Relaxed structures: Si

The amount of C in Si was varied, by putting it in place of one Si atom in cells of 54, 32 and 16 atoms. In each cell the atoms and the lattice relaxed.

C substituting for Si in Si (Fd-3m), 1.85% C, relaxed in PBE (VASP):
{"group": "F-43m", "cell": {"a": 16.286}, "sites": [["C", "4d", 0.25, 0.25, 0.75], ["Si", "4b", 0, 0, 0.5], ["Si", "16e", 0.0833, 0.0833, 0.4167], ["Si", "16e", 0.0833, 0.0833, 0.0833], ["Si", "16e", 0.1667, 0.1667, 0.1667], ["Si", "16e", 0.1777, 0.1777, 0.8223], ["Si", "24f", 0, 0, 0.1667], ["Si", "24g", 0.0831, 0.25, 0.25], ["Si", "48h", 0.0002, 0.1665, 0.6665], ["Si", "48h", 0.0862, 0.0862, 0.7499]]}

C substituting for Si in Si (Fd-3m), 3.12% C, relaxed in PBE (VASP):
{"group": "I-43m", "cell": {"a": 10.793}, "sites": [["C", "2a", 0, 0, 0], ["Si", "6b", 0, 0, 0.5], ["Si", "8c", 0.1071, 0.1071, 0.1071], ["Si", "24g", 0.0006, 0.2441, 0.7559], ["Si", "24g", 0.1249, 0.3719, 0.3719]]}

C substituting for Si in Si (Fd-3m), 6.25% C, relaxed in PBE (VASP):
{"group": "F-43m", "cell": {"a": 10.677}, "sites": [["C", "4d", 0.25, 0.25, 0.75], ["Si", "4c", 0.25, 0.25, 0.25], ["Si", "16e", 0.1245, 0.1245, 0.3755], ["Si", "16e", 0.1377, 0.1377, 0.8623], ["Si", "24f", 0, 0, 0.2493]]}
